Relaxed structures from a DFT study of interstitial Cl in MgF2 (P42/mnm)

They can include metastable forms and reference structures, such as a clean host or a free molecule. Learned potentials proposed many of the starting structures, and made any amorphous part.

A periodic cell (ClF52Mg26, charge -1), relaxed in DD-RSH-CAM:
79
Lattice="9.2388 0 -3.0447 0 4.6194 -9.1341 4.6194 9.2388 0" pbc="T T T"
Mg 9.039 4.771 -12.074
F 10.147 8.363 -10.654
F 7.706 9.302 -10.746
Mg 11.311 11.489 -10.67
F 10.174 13.133 -10.661
F 8.261 5.634 -10.571
Mg 6.972 7.167 -10.647
F 9.238 10.837 -10.6
Mg 4.615 4.697 -9.155
F 3.183 7.864 -9.151
Mg 4.587 9.294 -9.16
Mg 9.234 9.291 -9.174
F 12.376 12.51 -9.168
Mg 9.162 4.66 -9.108
F 1.314 6.122 -9.113
F 5.983 6.136 -9.145
F 10.613 6.056 -9.144
F 6.118 10.555 -9.08
F 7.931 12.446 -9.057
F 7.909 7.76 -8.967
F 10.817 10.536 -8.961
F 3.67 10.186 -7.658
F 12.987 10.264 -7.681
F 0.833 3.792 -7.576
F 5.532 3.803 -7.615
F 8.287 5.511 -7.556
F 3.689 5.57 -7.625
Mg 6.889 6.942 -7.589
Mg 2.288 6.967 -7.625
Mg 11.505 6.964 -7.645
F 10.113 8.345 -7.614
F 5.47 8.356 -7.62
F 8.336 10.182 -7.633
Mg 6.891 11.615 -7.64
Mg 11.553 11.638 -7.614
F 12.388 7.915 -6.184
Mg 4.58 9.304 -6.152
F 7.824 3.242 -6.094
F 3.185 3.266 -6.107
Mg 9.242 4.649 -6.066
Mg 4.592 4.662 -6.106
F 5.991 6.062 -6.081
F 10.637 6.062 -6.121
F 3.186 7.872 -6.109
F 7.808 7.863 -6.08
Mg 9.22 9.269 -6.126
F 6.011 10.698 -6.121
F 10.613 10.695 -6.123
Mg 6.87 2.315 -4.603
Mg 2.288 2.361 -4.596
F 5.482 3.73 -4.604
F 10.137 3.73 -4.594
F 0.873 3.759 -4.58
F 8.327 5.527 -4.558
F 3.689 5.562 -4.593
Mg 6.907 6.978 -4.569
Mg 11.579 7.003 -4.611
F 5.488 8.404 -4.638
F 10.155 8.411 -4.606
F 12.85 10.133 -4.632
F 8.312 10.185 -4.59
F 7.958 3.036 -3.22
F 10.76 5.943 -3.244
Mg 4.518 9.366 -3.172
F 1.354 1.496 -3.098
F 3.182 3.256 -3.077
Mg 4.608 4.658 -3.076
F 6.082 5.96 -3.15
F 7.941 7.792 -3.124
Mg 9.243 9.298 -3.062
F 5.989 1.493 -3.046
Mg 9.225 4.621 -3.026
F 12.315 7.916 -2.997
F 3.758 5.609 -1.579
F 3.658 0.945 -1.544
Mg 2.272 2.34 -1.539
F 5.389 3.709 -1.54
Mg 7.331 6.59 -1.535
Cl 5.623 8.229 -1.507

A periodic cell (ClF52Mg26, charge +2, atomic moments summing to 0.9 μB), relaxed in r2SCAN:
79
Lattice="9.2388 0 -3.0447 0 4.6194 -9.1341 4.6194 9.2388 0" pbc="T T T"
F 8.397 5.625 -10.677
Mg 6.893 6.911 -10.658
F 10.079 8.309 -10.671
F 8.338 10.188 -10.732
Mg 11.438 11.431 -10.749
F 10.054 12.843 -10.645
F 12.366 12.62 -9.4
Mg 4.542 4.667 -9.181
Mg 9.379 4.799 -9.213
F 1.443 6.028 -9.155
F 7.759 7.855 -9.153
F 3.186 7.953 -9.164
Mg 9.074 9.243 -9.223
Mg 4.623 9.296 -9.171
F 10.685 10.458 -9.169
F 7.779 12.518 -9.163
F 6.095 5.891 -9.124
F 6.079 10.61 -9.127
Mg 2.337 7.033 -7.669
F 5.49 8.254 -7.675
Cl 7.456 3.292 -7.629
F 5.304 3.631 -7.633
F 0.889 3.726 -7.616
F 3.765 5.656 -7.605
F 8.556 5.739 -7.633
Mg 6.924 6.904 -7.638
F 10.108 8.333 -7.635
Mg 11.49 9.677 -7.615
F 3.768 10.204 -7.589
F 8.36 10.182 -7.631
Mg 6.946 11.601 -7.638
F 12.335 8.143 -6.288
Mg 4.818 9.232 -6.16
F 3.155 3.32 -6.096
Mg 4.588 4.648 -6.072
Mg 9.398 4.785 -6.07
F 6.113 5.892 -6.138
F 1.553 6.07 -6.141
F 10.794 6.074 -6.097
F 7.739 7.86 -6.114
F 10.664 10.463 -6.08
F 6.149 10.629 -6.114
F 3.109 8.116 -5.975
Mg 9.057 9.244 -6.031
F 7.749 3.352 -5.862
Mg 2.336 2.364 -4.569
F 5.462 3.613 -4.591
F 0.848 3.743 -4.601
F 10.113 3.696 -4.622
F 3.814 5.609 -4.561
F 8.399 5.583 -4.606
Mg 2.377 6.852 -4.597
Mg 6.936 6.87 -4.58
Mg 11.579 7.016 -4.569
F 5.532 8.23 -4.6
F 10.077 8.298 -4.595
F 4.031 10.198 -4.605
F 12.985 10.163 -4.635
Mg 6.822 2.174 -4.5
F 8.351 10.218 -4.524
Mg 9.237 0.032 -3.06
F 7.764 3.207 -3.08
F 3.164 3.337 -3.062
Mg 9.203 4.574 -3.091
F 6.069 5.962 -3.065
F 10.656 5.95 -3.147
F 7.758 7.875 -3.068
F 6.028 1.285 -2.989
F 1.485 1.421 -3.05
Mg 4.655 4.609 -3.043
F 12.4 7.893 -3.026
Mg 4.823 9.232 -3.039
Mg 9.198 9.194 -3.027
F 3.784 5.663 -1.568
F 3.73 0.977 -1.546
Mg 2.332 2.364 -1.535
F 5.484 3.669 -1.521
Mg 6.917 6.921 -1.541
F 5.478 8.268 -1.509

A periodic cell (ClF52Mg26, charge +2, atomic moments summing to 0.9 μB), relaxed in r2SCAN:
79
Lattice="9.2388 0 -3.0447 0 4.6194 -9.1341 4.6194 9.2388 0" pbc="T T T"
F 10.362 13.1 -10.841
F 8.143 5.482 -10.666
F 10.25 8.335 -10.676
Mg 6.939 7.089 -10.584
F 8.345 9.932 -10.647
Mg 11.512 11.364 -10.645
Mg 4.706 4.618 -9.157
F 5.986 6.101 -9.152
F 10.581 6.077 -9.166
F 1.343 6.211 -9.159
F 3.292 7.797 -9.161
F 8.097 12.26 -9.204
F 12.453 12.439 -9.226
Mg 9.122 4.724 -9.085
F 7.939 7.776 -9.083
Mg 9.344 9.135 -9.113
Mg 4.632 9.238 -9.141
F 6.041 10.715 -9.143
F 10.581 10.655 -9.13
Cl 5.605 13.307 -9.149
F 3.636 5.435 -7.68
F 12.908 10.155 -7.707
Mg 11.544 11.571 -7.656
F 5.599 3.775 -7.631
F 8.251 5.518 -7.574
Mg 2.393 6.959 -7.595
Mg 6.938 6.957 -7.576
F 10.265 8.335 -7.566
F 5.613 8.389 -7.643
F 8.387 9.994 -7.611
F 3.696 10.058 -7.614
Mg 7.143 11.4 -7.595
F 1.061 3.782 -7.38
F 7.899 3.188 -6.161
F 3.307 3.162 -6.116
Mg 4.612 4.644 -6.126
Mg 9.228 4.62 -6.11
F 10.582 6.038 -6.135
F 5.957 6.087 -6.102
F 3.309 7.787 -6.081
Mg 4.674 9.217 -6.109
Mg 9.317 9.209 -6.069
F 6.039 10.653 -6.141
F 10.617 10.695 -6.105
F 7.929 7.795 -6.03
Mg 6.911 2.471 -4.67
Mg 2.284 2.337 -4.61
F 10.199 3.742 -4.619
F 0.905 3.758 -4.621
F 5.552 3.796 -4.591
F 8.275 5.437 -4.564
F 3.676 5.494 -4.588
Mg 11.503 6.751 -4.616
Mg 2.344 6.911 -4.584
Mg 6.913 6.899 -4.577
F 8.295 10.114 -4.606
F 12.758 10.101 -4.607
F 5.562 8.373 -4.542
F 10.373 8.472 -4.41
F 1.352 1.455 -3.061
F 5.981 1.458 -3.053
F 7.86 3.138 -3.07
F 3.284 3.166 -3.099
Mg 9.256 4.524 -3.076
Mg 4.61 4.634 -3.077
F 10.541 5.992 -3.061
F 12.465 7.54 -3.062
F 7.929 7.726 -3.053
Mg 4.505 9.332 -3.137
Mg 9.052 9.272 -3.061
Mg 11.936 9.311 -3.067
F 6.001 6.038 -3.03
F 3.251 7.786 -2.997
F 5.701 8.414 -1.79
Mg 2.354 2.372 -1.577
Mg 7.109 6.733 -1.576
F 3.631 0.831 -1.491
F 5.578 3.8 -1.541
F 3.675 5.437 -1.543

A periodic cell (ClF52Mg26, atomic moments summing to 0.9 μB), relaxed in r2SCAN:
79
Lattice="9.2388 0 -3.0447 0 4.6194 -9.1341 4.6194 9.2388 0" pbc="T T T"
Mg 9.196 4.625 -12.095
F 8.29 5.532 -10.597
Mg 6.889 6.922 -10.622
F 10.089 8.303 -10.628
F 8.37 10.198 -10.606
Mg 11.495 11.564 -10.621
F 10.102 12.957 -10.628
Mg 4.589 4.624 -9.108
Mg 9.239 4.595 -9.111
F 1.372 6.015 -9.111
F 5.999 5.997 -9.108
F 10.612 6.024 -9.116
F 7.805 7.848 -9.127
F 3.167 7.863 -9.125
Mg 4.585 9.247 -9.14
Mg 9.209 9.254 -9.11
F 5.997 10.64 -9.123
F 10.629 10.639 -9.097
F 7.81 12.476 -9.139
F 12.444 12.451 -9.119
F 3.666 10.184 -7.653
F 5.496 3.698 -7.598
F 0.918 3.754 -7.604
F 8.314 5.459 -7.615
F 3.697 5.558 -7.584
Mg 2.265 6.938 -7.607
Mg 6.937 6.909 -7.617
Mg 11.474 6.962 -7.601
F 5.503 8.32 -7.636
F 10.144 8.372 -7.642
F 8.291 10.139 -7.562
F 12.972 10.181 -7.597
Mg 6.928 11.581 -7.627
Mg 11.528 11.565 -7.595
F 8.095 7.641 -6.192
Mg 4.597 9.333 -6.158
F 5.875 10.851 -6.168
F 3.22 3.216 -6.098
F 7.833 3.189 -6.053
Mg 4.591 4.622 -6.083
Mg 9.257 4.578 -6.082
F 6.088 5.957 -6.092
F 10.629 6.004 -6.072
F 3.12 7.928 -6.147
Mg 9.266 9.225 -6.07
F 10.667 10.621 -6.059
F 12.102 8.071 -5.909
F 6.279 8.767 -5.151
Mg 2.286 2.289 -4.585
F 5.467 3.701 -4.579
Mg 7.155 6.877 -4.624
F 8.35 10.184 -4.571
Mg 6.857 2.354 -4.513
F 0.914 3.703 -4.541
F 10.129 3.672 -4.533
F 3.559 5.412 -4.543
F 8.41 5.466 -4.546
Mg 11.454 6.913 -4.495
F 10.024 8.285 -4.467
F 8.27 1.015 -4.388
Cl 4.909 7.55 -4.144
F 1.345 1.395 -3.027
F 5.956 1.411 -3.003
F 3.191 3.172 -3.027
F 7.773 3.249 -2.991
Mg 4.605 4.552 -3.023
Mg 9.214 4.582 -2.991
F 10.611 5.986 -2.991
F 7.783 7.835 -3.023
F 12.396 7.857 -3.002
Mg 9.176 9.26 -3.003
F 6.222 5.711 -2.929
Mg 4.425 9.435 -2.858
F 3.708 5.574 -1.558
F 3.665 0.905 -1.484
Mg 2.281 2.299 -1.499
F 5.436 3.635 -1.476
Mg 6.888 6.917 -1.514
F 5.449 8.361 -1.447
